Relaxed structures: Li2NbBiO6

In Li2NbBiO6, one Nb atom in 4 was replaced by Ti, Mo or Re. All runs used one cell of 40 atoms, in which the atoms and the lattice relaxed.

Ti substituting for Nb in Li2NbBiO6 (R3), 1 in 4, spin-polarized, relaxed in PBE (VASP):
{"group": "R3", "cell": {"a": 10.757, "c": 14.572}, "sites": [["Bi", "3a", 0, 0, 0.8572], ["Bi", "9b", 0.0061, 0.5042, 0.8549], ["Li", "3a", 0, 0, 0.3527], ["Li", "3a", 0, 0, 0.6359], ["Li", "9b", 0.0015, 0.5015, 0.6377], ["Li", "9b", 0.1688, 0.34, 0.6881], ["Nb", "9b", 0.0014, 0.4995, 0.1442], ["O", "9b", 0.0036, 0.6434, 0.2473], ["O", "9b", 0.0182, 0.191, 0.5788], ["O", "9b", 0.0187, 0.8519, 0.091], ["O", "9b", 0.0214, 0.3501, 0.0881], ["O", "9b", 0.1445, 0.0037, 0.2471], ["O", "9b", 0.1472, 0.67, 0.0878], ["O", "9b", 0.1632, 0.1437, 0.7566], ["O", "9b", 0.1681, 0.4777, 0.5808], ["Ti", "3a", 0, 0, 0.1469]]}
